Relaxed structures: PbTiO3

In PbTiO3, every Pb atom was replaced by Sr, Sn or Ba. Each began in the structure of PbTiO3, and the atoms and the lattice relaxed within its symmetry.

SnTiO3 (I4/m), held on the lattice of PbTiO3, relaxed in r2SCAN (VASP):
{"group": "I4/m", "cell": {"a": 12.47, "c": 3.79}, "sites": [["O", "8h", 0.0223, 0.6048, 0.5], ["O", "8h", 0.0542, 0.2456, 0], ["O", "8h", 0.1674, 0.7088, 0], ["Sn", "8h", 0.1377, 0.1794, 0.5], ["Ti", "8h", 0.0364, 0.6418, 0]]}

SnTiO3 (I4/m), held on the lattice of PbTiO3, relaxed in PBEsol (GPAW):
{"group": "I4/m", "cell": {"a": 12.38, "c": 3.777}, "sites": [["O", "8h", 0.0234, 0.6048, 0.5], ["O", "8h", 0.0549, 0.2437, 0], ["O", "8h", 0.167, 0.7109, 0], ["Sn", "8h", 0.1409, 0.1772, 0.5], ["Ti", "8h", 0.0348, 0.6425, 0]]}
